Relaxed structures: Y2Pt2SiTe

In Y2Pt2SiTe, every Pt atom was replaced by Ni or Pd. Each began in the structure of Y2Pt2SiTe, and the atoms and the lattice relaxed within its symmetry.

Y2Ni2SiTe (R3m), relaxed in PBEsol (GPAW):
{"group": "R3m", "cell": {"a": 4.319, "c": 21.455}, "sites": [["Ni", "3a", 0, 0, 0.1221], ["Ni", "3a", 0, 0, 0.6281], ["Si", "3a", 0, 0, 0.9994], ["Te", "3a", 0, 0, 0.5005], ["Y", "3a", 0, 0, 0.2566], ["Y", "3a", 0, 0, 0.7434]]}

Y2Ni2SiTe (R3m), held on the lattice of Y2Pt2SiTe, relaxed in PBEsol (GPAW):
{"group": "R3m", "cell": {"a": 4.527, "c": 22.483}, "sites": [["Ni", "3a", 0, 0, 0.1183], ["Ni", "3a", 0, 0, 0.6299], ["Si", "3a", 0, 0, 0.0004], ["Te", "3a", 0, 0, 0.4998], ["Y", "3a", 0, 0, 0.2593], ["Y", "3a", 0, 0, 0.7423]]}
